Relaxed structures: CaSn2S4

The amount of Bi in CaSn2S4 was varied, by putting it in place of one Sn atom (4-fold site) in cells of 56, 28 and 14 atoms. In each cell the atoms and the lattice relaxed.

CaSn2S4 (Ama2), relaxed in PBEsol (our DFT code):
{"group": "Ama2", "cell": {"a": 9.475, "b": 9.847, "c": 7.128}, "sites": [["Ca", "4a", 0, 0, 0.9974], ["S", "4b", 0.25, 0.0616, 0.8], ["S", "4b", 0.25, 0.4678, 0.7513], ["S", "8c", 0.0436, 0.2676, 0.1587], ["Sn", "4b", 0.25, 0.1946, 0.4519], ["Sn", "4b", 0.25, 0.2789, 0.9649]]}

CaSn2S4 (Ama2), relaxed in rSCAN (VASP):
{"group": "Ama2", "cell": {"a": 9.63, "b": 10.085, "c": 7.272}, "sites": [["Ca", "4a", 0, 0, 0.0013], ["S", "4b", 0.25, 0.0616, 0.8055], ["S", "4b", 0.25, 0.4594, 0.7573], ["S", "8c", 0.0524, 0.2604, 0.1619], ["Sn", "4b", 0.25, 0.1875, 0.4333], ["Sn", "4b", 0.25, 0.2725, 0.9618]]}

Bi substituting for Sn (4-fold site) in CaSn2S4 (Ama2), 6.25% Bi, relaxed in r2SCAN (our DFT code):
56
Lattice="-9.4832 -0.0094 -7.6877 9.4832 -0.0094 -7.6877 0 -10.0352 -7.7007" pbc="T T T"
Sn 2.371 -8.56 -19.935
S -0.621 -7.579 -18.168
S 2.371 -9.746 -16.711
Sn 2.371 -7.446 -16.119
Sn -1.901 -6.983 -15.925
Ca -4.529 -9.806 -15.435
S 0.399 -7.229 -14.731
S 4.342 -7.229 -14.731
S -0.529 -2.463 -14.313
S -5.243 -7.293 -13.827
S -2.38 -9.65 -13.343
S 7.122 -9.65 -13.343
S -2.034 -5.594 -12.924
S 6.776 -5.594 -12.924
Bi 2.371 -2.736 -12.636
S 2.371 -5.582 -12.328
Sn -1.857 -1.978 -12.031
Sn -2.181 -7.75 -11.884
Sn 6.923 -7.75 -11.884
Ca -4.563 -4.952 -11.746
Sn 2.371 -7.98 -11.398
Ca -0.007 -5.093 -10.914
Ca 4.749 -5.093 -10.914
S 0.493 -2.311 -10.904
S 4.248 -2.311 -10.904
S -4.12 -7.569 -10.48
S -0.271 -7.891 -10.41
S 5.013 -7.891 -10.41
S -7.112 -5.67 -10.115
S -5.295 -2.397 -10.147
S -2.513 -4.627 -9.462
S 7.255 -4.627 -9.462
S -2.11 -0.612 -9.147
S 6.852 -0.612 -9.147
S 2.371 -9.025 -8.95
S 2.371 -5.072 -8.992
Sn -7.112 -3.527 -8.587
Sn -2.841 -6.974 -8.237
Sn -2.268 -2.717 -8.008
Sn 7.01 -2.717 -8.008
Ca -0.213 -9.796 -7.747
Sn 2.371 -6.994 -7.586
Sn 2.371 -2.902 -7.594
Ca 0.066 -0.049 -7.357
Ca 4.676 -0.049 -7.357
S -0.344 -2.831 -6.58
S 5.085 -2.831 -6.58
S -4.213 -2.454 -6.626
S -7.112 -0.403 -6.317
S 0.501 -7.283 -6.139
S 2.371 -0.105 -5.389
S 2.371 -4.1 -5.271
Sn -2.884 -1.969 -4.343
Ca -0.178 -4.942 -4.059
Sn 2.371 -2.042 -3.973
S 0.553 -2.388 -2.459

Bi substituting for Sn (4-fold site) in CaSn2S4 (Ama2), 6.25% Bi, relaxed in PBEsol (our DFT code):
56
Lattice="-9.4411 -0.0137 -7.2287 9.4411 -0.0137 -7.2287 0 -9.9577 -7.2467" pbc="T T T"
Sn 2.36 -8.233 -18.617
S -0.497 -7.576 -17.025
S 2.36 -5.543 -16.567
S 2.36 -9.581 -15.95
Sn 2.36 -7.374 -14.979
Sn 2.36 -3.353 -15.042
Sn -1.998 -6.955 -14.792
Ca -4.615 -9.761 -14.562
S 0.395 -7.429 -13.576
S 4.326 -7.429 -13.576
S -0.406 -2.51 -13.359
S -5.147 -7.179 -13.129
S -2.381 -9.64 -12.613
S 7.101 -9.64 -12.613
S -2.144 -5.589 -12.28
S 6.864 -5.589 -12.28
S 2.36 -5.133 -11.947
Bi 2.36 -2.479 -11.577
Sn -1.99 -1.946 -11.155
Sn 2.36 -7.833 -11.095
Sn -2.251 -7.74 -11.14
Sn 6.971 -7.74 -11.14
Ca -4.611 -4.926 -11.03
Ca -0.026 -5.024 -10.464
Ca 4.746 -5.024 -10.464
S 0.395 -2.302 -9.886
S 4.325 -2.302 -9.886
S -0.285 -7.743 -9.754
S 5.005 -7.743 -9.754
S -4.224 -7.562 -9.796
S -5.241 -2.346 -9.494
S -2.512 -4.666 -8.948
S 7.233 -4.666 -8.948
S 2.36 -5.091 -8.735
S -2.256 -0.632 -8.666
S 6.977 -0.632 -8.666
S 2.36 -9.023 -8.629
Sn -2.723 -6.941 -7.563
Sn -2.345 -2.762 -7.479
Sn 7.066 -2.762 -7.479
Sn 2.36 -2.906 -7.354
Ca -0.106 -9.747 -7.334
Sn 2.36 -6.983 -7.289
Ca 0.073 -0.16 -7.159
Ca 4.648 -0.16 -7.159
S -0.352 -2.803 -6.136
S 5.072 -2.803 -6.136
S -4.315 -2.497 -6.13
S 0.427 -7.165 -5.9
S -7.081 -0.242 -5.903
S 2.36 -0.203 -5.267
S 2.36 -4.169 -5.014
Sn -2.731 -1.932 -3.926
Ca -0.11 -4.912 -3.802
Sn 2.36 -2.069 -3.772
S 0.52 -2.332 -2.265

Bi substituting for Sn (4-fold site) in CaSn2S4 (Ama2), 6.25% Bi, relaxed in HSE06 (our DFT code):
56
Lattice="-9.4596 0.0019 -7.8049 9.4596 0.0019 -7.8049 0 -10.0069 -7.8034" pbc="T T T"
Sn 2.365 -8.542 -20.232
S -0.642 -7.528 -18.445
S 2.365 -9.717 -16.9
Sn 2.365 -7.404 -16.397
Sn -1.888 -6.945 -16.223
Ca -4.488 -9.741 -15.598
Ca 9.218 -9.741 -15.598
S 0.4 -7.136 -15.022
S 4.329 -7.136 -15.022
S -0.543 -2.429 -14.557
S -5.239 -7.275 -13.997
S -2.356 -9.589 -13.522
S 7.086 -9.589 -13.522
S -1.998 -5.561 -13.058
S 6.728 -5.561 -13.058
Bi 2.365 -2.741 -12.903
S 2.365 -5.65 -12.426
Sn -1.841 -1.987 -12.295
Sn -2.15 -7.715 -12.043
Sn 6.88 -7.715 -12.043
Ca -4.541 -4.937 -11.908
Sn 2.365 -7.987 -11.472
S 0.509 -2.301 -11.179
S 4.22 -2.301 -11.179
Ca 0.01 -5.075 -11.029
Ca 4.72 -5.075 -11.029
S -4.088 -7.53 -10.64
S -0.272 -7.878 -10.54
S 5.002 -7.878 -10.54
S -5.282 -2.417 -10.354
S -7.095 -5.675 -10.304
S -2.482 -4.575 -9.596
S 7.212 -4.575 -9.596
S -2.083 -0.578 -9.242
S 6.813 -0.578 -9.242
S 2.365 -5.056 -9.056
S 2.365 -8.984 -9.013
Sn -7.095 -3.528 -8.796
Sn -2.842 -6.946 -8.418
Sn -2.241 -2.68 -8.134
Sn 6.971 -2.68 -8.134
Sn 2.365 -2.884 -7.654
Sn 2.365 -6.969 -7.645
Ca 0.066 -0.007 -7.424
Ca 4.664 -0.007 -7.424
S -4.187 -2.431 -6.752
S -0.352 -2.797 -6.669
S 5.082 -2.797 -6.669
S -7.095 -0.409 -6.401
S 0.509 -7.277 -6.192
S 2.365 -4.096 -5.353
S 2.365 -0.098 -5.433
Sn -2.889 -1.988 -4.49
Ca -0.189 -4.939 -4.103
Sn 2.365 -2.053 -4.052
S 0.552 -2.419 -2.549

Bi substituting for Sn (4-fold site) in CaSn2S4 (Ama2), 12.5% Bi, relaxed in r2SCAN (our DFT code):
28
Lattice="0 0.3049 -7.422 -9.6654 0 0 0 10.3651 -0.4231" pbc="T T T"
S -9.13 2.937 -6.524
S -5.368 2.937 -6.524
S -4.249 8.051 -6.414
S -0.583 8.051 -6.414
S -7.249 10.183 -6.28
S -2.416 0.793 -5.717
S -2.416 4.829 -5.266
S -7.249 6.025 -5.095
Sn -2.416 8.951 -4.756
Sn -7.249 2.096 -4.728
Sn -2.416 2.676 -4.229
Bi -7.249 8.355 -4.03
Ca -9.65 5.304 -3.687
Ca -4.848 5.304 -3.687
S -4.283 2.631 -2.714
S -0.55 2.631 -2.714
S -9.15 7.798 -2.296
S -5.348 7.798 -2.296
S -7.249 4.704 -2.019
S -2.416 5.625 -1.927
S -7.249 0.673 -1.767
S -2.416 9.716 -1.735
Sn -2.416 3.229 -0.769
Sn -7.249 2.765 -0.61
Sn -7.249 6.941 -0.598
Sn -2.416 7.592 -0.58
Ca -9.515 10.25 -0.527
Ca -4.983 10.25 -0.527

Bi substituting for Sn (4-fold site) in CaSn2S4 (Ama2), 12.5% Bi, relaxed in PBEsol (our DFT code):
28
Lattice="0 0.2205 -7.1099 -9.5119 0 0 0 10.0041 -0.3023" pbc="T T T"
S -9.099 2.89 -6.143
S -5.169 2.89 -6.143
S -4.26 7.609 -6.118
S -0.496 7.609 -6.118
S -7.134 9.931 -5.913
S -2.378 0.542 -5.437
S -2.378 4.547 -5.075
S -7.134 5.777 -5.024
Sn -2.378 8.319 -4.311
Sn -7.134 2.073 -4.151
Sn -2.378 2.397 -3.912
Bi -7.134 8.096 -3.865
Ca -9.478 5.053 -3.614
Ca -4.789 5.053 -3.614
S -4.346 2.398 -2.56
S -0.41 2.398 -2.56
S -9.143 7.571 -2.27
S -5.125 7.571 -2.27
S -7.134 4.636 -1.929
S -2.378 5.279 -1.851
S -7.134 0.681 -1.665
S -2.378 9.45 -1.703
Sn -2.378 7.284 -0.551
Sn -7.134 6.859 -0.455
Sn -7.134 2.781 -0.413
Sn -2.378 3.038 -0.412
Ca -9.446 9.976 -0.419
Ca -4.822 9.976 -0.419

Bi substituting for Sn (4-fold site) in CaSn2S4 (Ama2), 25% Bi, relaxed in r2SCAN (our DFT code):
14
Lattice="0.1064 5.1271 3.1191 -0.1426 -5.7314 3.8627 9.411 0.2288 -0.0218" pbc="T T T"
Ca 4.481 -0.179 0.335
S 7.11 0.658 1.219
S 1.77 -0.7 1.543
S 5.528 -2.413 1.943
S 4.129 2.217 1.978
Sn 7.799 -1.405 2.928
Sn 1.806 1.499 2.916
Sn 6.771 2.322 2.898
Bi 2.799 -2.417 3.533
S 8.846 1.853 4.26
S 0.544 -2.807 4.813
S 2.614 0.446 5.395
S 6.744 -1.307 5.574
Ca 9.378 -0.076 6.397

Bi substituting for Sn (4-fold site) in CaSn2S4 (Ama2), 25% Bi, relaxed in PBEsol (our DFT code):
14
Lattice="0.102 4.9852 3.0525 -0.1198 -5.6162 3.8512 9.3327 0.2032 -0.0002" pbc="T T T"
Ca 4.428 -0.195 0.33
S 7.042 0.592 1.159
S 1.759 -0.745 1.495
S 4.111 2.166 1.95
S 5.468 -2.375 2.008
Sn 1.781 1.491 2.909
Sn 6.694 2.218 2.884
Sn 7.788 -1.381 2.956
Bi 2.813 -2.341 3.501
S 8.773 1.717 4.243
S 0.522 -2.763 4.751
S 2.6 0.354 5.298
S 6.739 -1.283 5.54
Ca 0.003 -0.335 6.357

Bi substituting for Sn (4-fold site) in CaSn2S4 (Ama2), 25% Bi, relaxed in rSCAN (VASP):
14
Lattice="0.1066 5.1142 3.1085 -0.1423 -5.7217 3.8574 9.3918 0.2287 -0.0212" pbc="T T T"
Ca 4.466 -0.188 0.335
S 7.097 0.649 1.217
S 1.766 -0.7 1.539
S 5.516 -2.41 1.947
S 4.122 2.212 1.972
Sn 7.788 -1.401 2.931
Sn 1.799 1.5 2.911
Sn 6.754 2.314 2.889
Bi 2.803 -2.407 3.524
S 8.825 1.847 4.25
S 0.541 -2.803 4.802
S 2.612 0.438 5.374
S 6.729 -1.307 5.561
Ca 9.362 -0.073 6.38

Bi substituting for Sn (4-fold site) in CaSn2S4 (Ama2), 25% Bi, relaxed in HSE06 (our DFT code):
14
Lattice="0.1209 5.1072 3.0865 -0.1392 -5.7616 3.9079 9.4734 0.239 0.002" pbc="T T T"
Ca 4.488 -0.204 0.336
S 7.129 0.653 1.274
S 1.778 -0.698 1.54
S 5.57 -2.435 1.921
S 4.12 2.234 1.908
Sn 1.858 1.49 2.878
Sn 6.945 2.326 2.942
Sn 7.817 -1.405 2.97
Bi 2.781 -2.474 3.589
S 8.968 1.857 4.291
S 0.543 -2.851 4.849
S 2.631 0.408 5.388
S 6.814 -1.36 5.653
Ca -0.01 -0.342 6.453
